Relaxed structures: ZrCo2BSi

In ZrCo2BSi, one B atom in 5 was replaced by C, Al or Ga. All runs used one cell of 25 atoms, in which the atoms and the lattice relaxed.

ZrCo2BSi (I4mm), relaxed in PBEsol:
{"group": "I4mm", "cell": {"a": 3.585, "c": 8.988}, "sites": [["B", "2a", 0, 0, 0.3822], ["Co", "4b", 0, 0.5, 0.2683], ["Si", "2a", 0, 0, 0.622], ["Zr", "2a", 0, 0, 0.9995]]}

ZrCo2BSi (I4mm), relaxed in HSE06:
{"group": "I4mm", "cell": {"a": 3.604, "c": 8.907}, "sites": [["B", "2a", 0, 0, 0.3794], ["Co", "4b", 0, 0.5, 0.268], ["Si", "2a", 0, 0, 0.6257], ["Zr", "2a", 0, 0, 0.9992]]}

C substituting for B in ZrCo2BSi (I4mm), 1 in 5, relaxed in r2SCAN:
{"group": "I4", "cell": {"a": 8.035, "c": 8.987}, "sites": [["B", "8c", 0.0993, 0.7008, 0.6821], ["C", "2a", 0, 0, 0.1849], ["Co", "4b", 0, 0.5, 0.0673], ["Co", "8c", 0.0979, 0.1962, 0.0716], ["Co", "8c", 0.1008, 0.1995, 0.565], ["Si", "2a", 0, 0, 0.4184], ["Si", "8c", 0.0997, 0.7015, 0.9228], ["Zr", "2a", 0, 0, 0.7966], ["Zr", "8c", 0.1006, 0.6976, 0.3]]}

C substituting for B in ZrCo2BSi (I4mm), 1 in 5, relaxed in PBEsol:
{"group": "I4", "cell": {"a": 7.992, "c": 8.968}, "sites": [["B", "8c", 0.0992, 0.7008, 0.6824], ["C", "2a", 0, 0, 0.1832], ["Co", "4b", 0, 0.5, 0.0678], ["Co", "8c", 0.0979, 0.1962, 0.0723], ["Co", "8c", 0.1009, 0.1994, 0.5655], ["Si", "2a", 0, 0, 0.4169], ["Si", "8c", 0.0996, 0.7015, 0.9216], ["Zr", "2a", 0, 0, 0.7971], ["Zr", "8c", 0.1006, 0.698, 0.3003]]}

C substituting for B in ZrCo2BSi (I4mm), 1 in 5, relaxed in HSE06:
{"group": "I4", "cell": {"a": 8.025, "c": 8.895}, "sites": [["B", "8c", 0.099, 0.7008, 0.6801], ["C", "2a", 0, 0, 0.1838], ["Co", "4b", 0, 0.5, 0.0673], ["Co", "8c", 0.0977, 0.1961, 0.0717], ["Co", "8c", 0.1009, 0.1994, 0.5652], ["Si", "2a", 0, 0, 0.4201], ["Si", "8c", 0.0998, 0.7014, 0.9246], ["Zr", "2a", 0, 0, 0.7966], ["Zr", "8c", 0.1005, 0.6977, 0.2999]]}

Al substituting for B in ZrCo2BSi (I4mm), 1 in 5, relaxed in r2SCAN:
{"group": "I4", "cell": {"a": 8.165, "c": 9.118}, "sites": [["Al", "2a", 0, 0, 0.1775], ["B", "8c", 0.0983, 0.6993, 0.6826], ["Co", "4b", 0, 0.5, 0.0679], ["Co", "8c", 0.0993, 0.201, 0.5726], ["Co", "8c", 0.1076, 0.2148, 0.0575], ["Si", "2a", 0, 0, 0.4382], ["Si", "8c", 0.1021, 0.6975, 0.9235], ["Zr", "2a", 0, 0, 0.8022], ["Zr", "8c", 0.0999, 0.6932, 0.3006]]}

Al substituting for B in ZrCo2BSi (I4mm), 1 in 5, relaxed in PBEsol:
{"group": "I4", "cell": {"a": 8.121, "c": 9.101}, "sites": [["Al", "2a", 0, 0, 0.1773], ["B", "8c", 0.0983, 0.6994, 0.6834], ["Co", "4b", 0, 0.5, 0.0685], ["Co", "8c", 0.0992, 0.2011, 0.5732], ["Co", "8c", 0.108, 0.2156, 0.0574], ["Si", "2a", 0, 0, 0.4371], ["Si", "8c", 0.1022, 0.6974, 0.9221], ["Zr", "2a", 0, 0, 0.8021], ["Zr", "8c", 0.1001, 0.6932, 0.3007]]}

Al substituting for B in ZrCo2BSi (I4mm), 1 in 5, relaxed in HSE06:
{"group": "I4", "cell": {"a": 8.163, "c": 9.018}, "sites": [["Al", "2a", 0, 0, 0.1773], ["B", "8c", 0.0985, 0.6989, 0.6795], ["Co", "4b", 0, 0.5, 0.0676], ["Co", "8c", 0.0995, 0.201, 0.5725], ["Co", "8c", 0.1067, 0.2133, 0.0582], ["Si", "2a", 0, 0, 0.4411], ["Si", "8c", 0.1022, 0.698, 0.9259], ["Zr", "2a", 0, 0, 0.8007], ["Zr", "8c", 0.0994, 0.6922, 0.3007]]}

Ga substituting for B in ZrCo2BSi (I4mm), 1 in 5, relaxed in r2SCAN:
{"group": "I4", "cell": {"a": 8.162, "c": 9.125}, "sites": [["B", "8c", 0.0987, 0.6987, 0.682], ["Co", "4b", 0, 0.5, 0.0672], ["Co", "8c", 0.0997, 0.2015, 0.5724], ["Co", "8c", 0.1068, 0.2138, 0.0569], ["Ga", "2a", 0, 0, 0.1859], ["Si", "2a", 0, 0, 0.4416], ["Si", "8c", 0.1023, 0.6977, 0.9227], ["Zr", "2a", 0, 0, 0.8008], ["Zr", "8c", 0.0999, 0.6926, 0.3005]]}

Ga substituting for B in ZrCo2BSi (I4mm), 1 in 5, relaxed in PBEsol:
{"group": "I4", "cell": {"a": 8.117, "c": 9.106}, "sites": [["B", "8c", 0.0987, 0.6987, 0.6827], ["Co", "4b", 0, 0.5, 0.0676], ["Co", "8c", 0.0998, 0.2017, 0.5731], ["Co", "8c", 0.1071, 0.2143, 0.0569], ["Ga", "2a", 0, 0, 0.1859], ["Si", "2a", 0, 0, 0.4407], ["Si", "8c", 0.1025, 0.6976, 0.9213], ["Zr", "2a", 0, 0, 0.8009], ["Zr", "8c", 0.1, 0.6929, 0.3006]]}

Ga substituting for B in ZrCo2BSi (I4mm), 1 in 5, relaxed in HSE06:
{"group": "I4", "cell": {"a": 8.162, "c": 9.028}, "sites": [["B", "8c", 0.0991, 0.6982, 0.6789], ["Co", "4b", 0, 0.5, 0.067], ["Co", "8c", 0.0997, 0.2014, 0.5727], ["Co", "8c", 0.1063, 0.2128, 0.057], ["Ga", "2a", 0, 0, 0.1857], ["Si", "2a", 0, 0, 0.4447], ["Si", "8c", 0.1026, 0.6978, 0.9251], ["Zr", "2a", 0, 0, 0.8004], ["Zr", "8c", 0.0995, 0.6919, 0.3004]]}
